Relaxed structures: Ga2PAs

A uniaxial stress strained Ga2PAs along [100]. Positive strain is tensile. Indices refer to the conventional cell of the ordered crystal (Cmm2). On the cubic axes of the simpler crystal in which P and As aren't told apart, [100] is of the type <110>. The atoms and the rest of the lattice relaxed, so that the only stress is the imposed one.

Ga2PAs (Cmm2), relaxed in PBEsol (VASP):
{"group": "Cmm2", "cell": {"a": 7.845, "b": 15.686, "c": 5.544}, "sites": [["As", "4d", 0.2444, 0, 0.2503], ["As", "4e", 0, 0.3732, 0.7502], ["Ga", "2a", 0, 0, 0.9789], ["Ga", "2b", 0, 0.5, 0.004], ["Ga", "4e", 0, 0.2476, 0.0084], ["Ga", "8f", 0.2441, 0.1286, 0.5001], ["P", "4c", 0.25, 0.25, 0.2497], ["P", "4e", 0, 0.1271, 0.7498]]}

Ga2PAs (Cmm2), -1% uniaxial strain along [100], relaxed in PBEsol (VASP):
{"group": "Cmm2", "cell": {"a": 7.766, "b": 15.689, "c": 5.568}, "sites": [["As", "4d", 0.2442, 0, 0.2511], ["As", "4e", 0, 0.3732, 0.7511], ["Ga", "2a", 0, 0, 0.978], ["Ga", "2b", 0, 0.5, 0.0034], ["Ga", "4e", 0, 0.2476, 0.0077], ["Ga", "8f", 0.2442, 0.1286, 0.4993], ["P", "4c", 0.25, 0.25, 0.2504], ["P", "4e", 0, 0.1271, 0.7503]]}

Ga2PAs (Cmm2), -2% uniaxial strain along [100], relaxed in PBEsol (VASP):
{"group": "Cmm2", "cell": {"a": 7.688, "b": 15.694, "c": 5.592}, "sites": [["As", "4d", 0.244, 0, 0.2518], ["As", "4e", 0, 0.3732, 0.752], ["Ga", "2a", 0, 0, 0.9771], ["Ga", "2b", 0, 0.5, 0.0027], ["Ga", "4e", 0, 0.2475, 0.007], ["Ga", "8f", 0.2443, 0.1286, 0.4986], ["P", "4c", 0.25, 0.25, 0.2511], ["P", "4e", 0, 0.1271, 0.7509]]}

Ga2PAs (Cmm2), -3% uniaxial strain along [100], relaxed in PBEsol (VASP):
{"group": "Cmm2", "cell": {"a": 7.609, "b": 15.699, "c": 5.615}, "sites": [["As", "4d", 0.2439, 0, 0.2526], ["As", "4e", 0, 0.3732, 0.753], ["Ga", "2a", 0, 0, 0.9763], ["Ga", "2b", 0, 0.5, 0.002], ["Ga", "4e", 0, 0.2474, 0.0063], ["Ga", "8f", 0.2443, 0.1286, 0.4978], ["P", "4c", 0.25, 0.25, 0.2518], ["P", "4e", 0, 0.1271, 0.7515]]}

Ga2PAs (Cmm2), -3% uniaxial strain along [100], other dimensions held, relaxed in PBEsol (VASP):
{"group": "Cmm2", "cell": {"a": 7.609, "b": 15.686, "c": 5.544}, "sites": [["As", "4d", 0.2438, 0, 0.2528], ["As", "4e", 0, 0.3733, 0.753], ["Ga", "2a", 0, 0, 0.9758], ["Ga", "2b", 0, 0.5, 0.0023], ["Ga", "4e", 0, 0.2474, 0.0063], ["Ga", "8f", 0.2443, 0.1286, 0.4978], ["P", "4c", 0.25, 0.25, 0.2517], ["P", "4e", 0, 0.1271, 0.7516]]}
